Relaxed structures: ZrIr3

Films of ZrIr3 with (111) faces were cut to different thicknesses. Each has the bulk's composition, and bare surfaces. The in-plane lattice was held at the bulk's, and all atoms relaxed.

The (111) surface of ZrIr3 (Pm-3m), 6.9 Å film, relaxed in PBE (Quantum ESPRESSO):
12
Lattice="5.6238 0 0 -2.8119 4.8703 0 0 0 17.5932" pbc="T T F"
Zr 2.812 1.623 6.51
Ir 0 1.634 6.585
Ir -1.396 4.053 6.585
Ir 1.396 4.053 6.585
Ir 1.406 0.812 8.797
Ir 4.218 0.812 8.797
Zr 0 3.247 8.797
Ir 2.812 3.247 8.797
Ir -1.396 2.441 11.008
Ir 1.396 2.441 11.008
Ir 0 4.859 11.008
Zr 0 0 11.083

The (111) surface of ZrIr3 (Pm-3m), 9.2 Å film, relaxed in PBE (Quantum ESPRESSO):
16
Lattice="5.6238 0 0 -2.8119 4.8703 0 0 0 19.8898" pbc="T T F"
Zr 2.812 1.623 6.516
Ir 0 1.633 6.582
Ir -1.398 4.054 6.582
Ir 1.398 4.054 6.582
Ir 1.424 0.822 8.802
Ir 4.2 0.822 8.802
Zr 0 3.247 8.783
Ir 2.812 3.226 8.802
Zr 0 0 11.107
Ir 2.812 0.021 11.088
Ir 1.424 2.425 11.088
Ir 4.2 2.425 11.088
Ir 0 1.614 13.308
Ir -1.414 4.063 13.308
Ir 1.414 4.063 13.308
Zr 2.812 1.623 13.374

The (111) surface of ZrIr3 (Pm-3m), 11.5 Å film, relaxed in PBE (Quantum ESPRESSO):
20
Lattice="5.6238 0 0 -2.8119 4.8703 0 0 0 22.1864" pbc="T T F"
Zr 2.812 1.623 6.506
Ir 0 1.638 6.585
Ir -1.393 4.051 6.585
Ir 1.393 4.051 6.585
Ir 1.428 0.824 8.789
Ir 4.196 0.824 8.789
Zr 0 3.247 8.812
Ir 2.812 3.222 8.789
Zr 0 0 11.093
Ir 2.812 0 11.093
Ir -1.406 2.435 11.093
Ir 1.406 2.435 11.093
Ir 0 1.648 13.397
Zr 2.812 1.623 13.375
Ir -1.384 4.046 13.397
Ir 1.384 4.046 13.397
Ir 1.419 0.819 15.601
Ir 4.205 0.819 15.601
Ir 2.812 3.232 15.601
Zr 0 3.247 15.681

The (111) surface of ZrIr3 (Pm-3m), 13.8 Å film, relaxed in PBE (Quantum ESPRESSO):
24
Lattice="5.6238 0 0 -2.8119 4.8703 0 0 0 24.483" pbc="T T F"
Zr 2.812 1.623 6.513
Ir 0 1.641 6.588
Ir -1.391 4.05 6.588
Ir 1.391 4.05 6.588
Ir 1.427 0.824 8.787
Ir 4.197 0.824 8.787
Zr 0 3.247 8.816
Ir 2.812 3.223 8.787
Zr 0 0 11.1
Ir 2.812 0.004 11.093
Ir 1.409 2.433 11.093
Ir 4.214 2.433 11.093
Ir 0 1.619 13.39
Zr 2.812 1.623 13.383
Ir -1.409 4.061 13.39
Ir 1.409 4.061 13.39
Ir 1.385 0.8 15.696
Ir 4.239 0.8 15.696
Zr 0 3.247 15.666
Ir 2.812 3.271 15.696
Ir -1.391 2.444 17.895
Ir 1.391 2.444 17.895
Ir 0 4.853 17.895
Zr 0 0 17.969
